Relaxed structures: LaAlTa2O8

One point defect at a time was put into LaAlTa2O8: O vacancy (site 2 of 4); Ta vacancy (6-fold site). The perfect cell has 36 atoms. Its lattice was held, and the atoms relaxed.

LaAlTa2O8 (C2), relaxed in r2SCAN (VASP):
{"group": "C2", "cell": {"a": 6.666, "b": 11.561, "c": 4.95, "beta": 124.8}, "sites": [["Al", "2b", 0, 0.7127, 0.5], ["La", "2a", 0, 0.3757, 0], ["O", "4c", 0.1386, 0.7904, 0.8802], ["O", "4c", 0.2087, 0.1848, 0.4522], ["O", "4c", 0.2143, 0.0294, 0.9559], ["O", "4c", 0.2189, 0.952, 0.4617], ["Ta", "2a", 0, 0.9133, 0], ["Ta", "2b", 0, 0.0854, 0.5]]}

A neutral O vacancy (site 2 of 4) in LaAlTa2O8 (C2), 36-atom cell, relaxed in r2SCAN (VASP):
35
Lattice="0.3574 -5.7807 4.0808 0.3574 5.7807 4.0808 -9.6347 0 3.7109" pbc="T T T"
Ta -1.591 0.978 1.906
O -0.042 2.146 1.914
O -3.043 -0.581 1.973
O 0.084 -0.544 1.975
O -1.727 -2.459 3.435
O -8.028 0.371 3.651
La -6.33 -1.429 3.867
Ta -2.956 -1.021 3.862
La 0.194 -1.322 4.237
O -4.467 0.307 4.163
Ta 0.36 4.775 4.208
O -4.255 -2.378 4.477
O -0.958 3.345 4.534
O -2.056 -0.725 5.505
O -6.278 -3.633 5.685
O -2.964 2.02 5.796
Al -7.919 2.526 5.849
Ta -4.639 1.095 5.924
Al -4.52 -3.325 5.971
O -6.058 -0.478 6.045
Al -1.177 2.408 6.033
O -6.093 2.26 6.098
O -2.752 -3.679 6.276
O -8.013 3.341 7.44
O -4.697 -2.405 7.497
O -4.304 0.306 7.645
La -2.544 -1.433 7.813
Ta -6.003 -1.003 7.95
O -7.51 0.356 8.068
O -0.812 0.292 8.213
O -7.317 -2.376 8.367
O -5.772 -0.541 9.781
Ta -7.474 0.989 9.947
O -9.022 2.074 10.002
O -8.822 -0.586 10.068

A neutral O vacancy (site 2 of 4) in LaAlTa2O8 (C2), 36-atom cell, relaxed in PBE (VASP):
35
Lattice="0.3672 -5.9073 4.1307 0.3672 5.9073 4.1307 -9.6304 0 3.7329" pbc="T T T"
Ta -1.585 0.987 1.928
O -3.039 -0.595 2
O 0.091 -0.57 2
O -0.026 2.142 1.987
O -1.693 -2.485 3.451
O -8.026 0.368 3.663
La -6.33 -1.406 3.903
Ta -2.954 -1.062 3.889
O -4.448 0.302 4.223
La 0.194 -1.268 4.295
Ta 0.369 4.89 4.267
O -4.264 -2.413 4.521
O -0.972 3.455 4.584
O -2.029 -0.777 5.539
O -6.259 -3.764 5.774
O -2.942 2.014 5.892
Al -7.912 2.628 5.907
Al -4.507 -3.371 6.034
Ta -4.635 1.096 5.991
O -6.055 -0.498 6.11
O -6.09 2.281 6.135
Al -1.164 2.491 6.088
O -2.739 -3.783 6.327
O -7.984 3.449 7.514
O -4.661 -2.422 7.562
O -4.291 0.298 7.722
La -2.515 -1.406 7.87
Ta -5.987 -1.026 8.036
O -7.489 0.351 8.158
O -0.791 0.309 8.328
O -7.325 -2.399 8.452
O -5.745 -0.585 9.882
Ta -7.457 0.983 10.047
O -9.017 2.063 10.047
O -8.813 -0.613 10.179

A neutral Ta vacancy (6-fold site) in LaAlTa2O8 (C2), 36-atom cell, spin-polarized, relaxed in r2SCAN (VASP):
{"group": "C2", "cell": {"a": 8.193, "b": 11.561, "c": 10.325, "beta": 106.06}, "sites": [["Al", "2b", 0, 0.4478, 0.5], ["Al", "4c", 0.2184, 0.4886, 0.1457], ["La", "2a", 0, 0.258, 0], ["La", "4c", 0.1751, 0.8045, 0.2997], ["O", "4c", 0.0253, 0.9571, 0.6277], ["O", "4c", 0.0492, 0.2027, 0.6577], ["O", "4c", 0.0568, 0.9668, 0.7726], ["O", "4c", 0.0824, 0.7201, 0.6787], ["O", "4c", 0.1079, 0.605, 0.1907], ["O", "4c", 0.1131, 0.4791, 0.6732], ["O", "4c", 0.1339, 0.3647, 0.2027], ["O", "4c", 0.1351, 0.1306, 0.193], ["O", "4c", 0.1774, 0.3648, 0.4764], ["O", "4c", 0.1809, 0.4646, 0.9699], ["O", "4c", 0.2115, 0.6989, 0.9727], ["O", "4c", 0.2343, 0.1389, 0.5022], ["Ta", "2b", 0, 0.1004, 0.5], ["Ta", "4c", 0.1373, 0.5858, 0.8326], ["Ta", "4c", 0.1963, 0.2482, 0.3432]]}
